Relaxed structures: MgRh2PdB

One point defect at a time was put into MgRh2PdB: B vacancy; Rh-on-Mg antisite; Mg-on-Rh antisite. The perfect cell has 30 atoms. Its lattice was held, and the atoms relaxed.

MgRh2PdB (P4/mmm), relaxed in PBEsol:
{"group": "P4/mmm", "cell": {"a": 4.066, "c": 4.104}, "sites": [["B", "1d", 0.5, 0.5, 0.5], ["Mg", "1a", 0, 0, 0], ["Pd", "1c", 0.5, 0.5, 0], ["Rh", "2e", 0, 0.5, 0.5]]}

A neutral B vacancy in MgRh2PdB (P4/mmm), 30-atom cell, relaxed in r2SCAN:
{"group": "C2/m", "cell": {"a": 11.608, "b": 8.165, "c": 9.205, "beta": 108.97}, "sites": [["B", "2c", 0, 0, 0.5], ["B", "4i", 0.1574, 0.5, 0.1847], ["B", "4i", 0.1746, 0, 0.1686], ["Mg", "4f", 0.25, 0.25, 0.5], ["Mg", "8j", 0.0797, 0.2496, 0.8338], ["Pd", "4i", 0.0768, 0.5, 0.3503], ["Pd", "4i", 0.088, 0, 0.3358], ["Pd", "4i", 0.2457, 0.5, 0.0029], ["Rh", "2a", 0, 0, 0], ["Rh", "2b", 0, 0.5, 0], ["Rh", "4h", 0, 0.2518, 0.5], ["Rh", "4i", 0.1609, 0.5, 0.6645], ["Rh", "4i", 0.1656, 0, 0.6728], ["Rh", "8j", 0.1708, 0.2513, 0.1659]]}

A neutral B vacancy in MgRh2PdB (P4/mmm), 30-atom cell, relaxed in PBEsol:
{"group": "C2/m", "cell": {"a": 11.554, "b": 8.133, "c": 9.16, "beta": 108.91}, "sites": [["B", "2c", 0, 0, 0.5], ["B", "4i", 0.1583, 0.5, 0.1824], ["B", "4i", 0.1749, 0, 0.169], ["Mg", "4f", 0.25, 0.25, 0.5], ["Mg", "8j", 0.0807, 0.2498, 0.8337], ["Pd", "4i", 0.0771, 0.5, 0.3489], ["Pd", "4i", 0.0866, 0, 0.3345], ["Pd", "4i", 0.2465, 0.5, 0.0036], ["Rh", "2a", 0, 0, 0], ["Rh", "2b", 0, 0.5, 0], ["Rh", "4h", 0, 0.2533, 0.5], ["Rh", "4i", 0.1601, 0.5, 0.663], ["Rh", "4i", 0.1664, 0, 0.6701], ["Rh", "8j", 0.1699, 0.2508, 0.167]]}

A neutral Rh-on-Mg antisite in MgRh2PdB (P4/mmm), 30-atom cell, relaxed in r2SCAN:
{"group": "C2/m", "cell": {"a": 11.608, "b": 8.165, "c": 9.205, "beta": 108.97}, "sites": [["B", "4e", 0.25, 0.25, 0], ["B", "8j", 0.0832, 0.2503, 0.3344], ["Mg", "2b", 0, 0.5, 0], ["Mg", "4i", 0.163, 0.5, 0.6622], ["Mg", "4i", 0.1649, 0, 0.6645], ["Pd", "4h", 0, 0.2327, 0.5], ["Pd", "8j", 0.1748, 0.2689, 0.1736], ["Rh", "2a", 0, 0, 0], ["Rh", "4f", 0.25, 0.25, 0.5], ["Rh", "4i", 0.0764, 0.5, 0.3381], ["Rh", "4i", 0.0877, 0, 0.3076], ["Rh", "4i", 0.2376, 0, 0.0153], ["Rh", "8j", 0.0764, 0.2394, 0.8479]]}

A neutral Rh-on-Mg antisite in MgRh2PdB (P4/mmm), 30-atom cell, relaxed in PBEsol:
{"group": "C2/m", "cell": {"a": 11.554, "b": 8.133, "c": 9.16, "beta": 108.91}, "sites": [["B", "4e", 0.25, 0.25, 0], ["B", "8j", 0.0833, 0.2506, 0.3348], ["Mg", "2b", 0, 0.5, 0], ["Mg", "4i", 0.163, 0.5, 0.6628], ["Mg", "4i", 0.1664, 0, 0.6659], ["Pd", "4h", 0, 0.235, 0.5], ["Pd", "8j", 0.1727, 0.2629, 0.1718], ["Rh", "2a", 0, 0, 0], ["Rh", "4f", 0.25, 0.25, 0.5], ["Rh", "4i", 0.0771, 0.5, 0.336], ["Rh", "4i", 0.0861, 0, 0.3098], ["Rh", "4i", 0.2392, 0, 0.0123], ["Rh", "8j", 0.0771, 0.2394, 0.8464]]}

A neutral Mg-on-Rh antisite in MgRh2PdB (P4/mmm), 30-atom cell, relaxed in r2SCAN:
{"group": "C2/m", "cell": {"a": 11.608, "b": 8.165, "c": 9.205, "beta": 108.97}, "sites": [["B", "2a", 0, 0, 0], ["B", "2b", 0, 0.5, 0], ["B", "4i", 0.1671, 0, 0.6655], ["B", "4i", 0.1791, 0.5, 0.6783], ["Mg", "2d", 0, 0.5, 0.5], ["Mg", "4e", 0.25, 0.25, 0], ["Mg", "8j", 0.0922, 0.2364, 0.3251], ["Pd", "4i", 0.0756, 0.5, 0.8241], ["Pd", "4i", 0.0791, 0, 0.8274], ["Pd", "4i", 0.2433, 0.5, 0.4951], ["Rh", "2c", 0, 0, 0.5], ["Rh", "4g", 0, 0.251, 0], ["Rh", "4i", 0.1682, 0.5, 0.1649], ["Rh", "4i", 0.1688, 0, 0.1528], ["Rh", "8j", 0.1598, 0.253, 0.6624]]}

A neutral Mg-on-Rh antisite in MgRh2PdB (P4/mmm), 30-atom cell, relaxed in PBEsol:
{"group": "C2/m", "cell": {"a": 11.554, "b": 8.133, "c": 9.16, "beta": 108.91}, "sites": [["B", "2a", 0, 0, 0], ["B", "2b", 0, 0.5, 0], ["B", "4i", 0.1671, 0, 0.6656], ["B", "4i", 0.178, 0.5, 0.6778], ["Mg", "2d", 0, 0.5, 0.5], ["Mg", "4e", 0.25, 0.25, 0], ["Mg", "8j", 0.0908, 0.2373, 0.3256], ["Pd", "4i", 0.0779, 0.5, 0.8267], ["Pd", "4i", 0.0806, 0, 0.8291], ["Pd", "4i", 0.2453, 0.5, 0.4972], ["Rh", "2c", 0, 0, 0.5], ["Rh", "4g", 0, 0.2508, 0], ["Rh", "4i", 0.1672, 0.5, 0.1666], ["Rh", "4i", 0.1677, 0, 0.1556], ["Rh", "8j", 0.161, 0.2526, 0.6631]]}
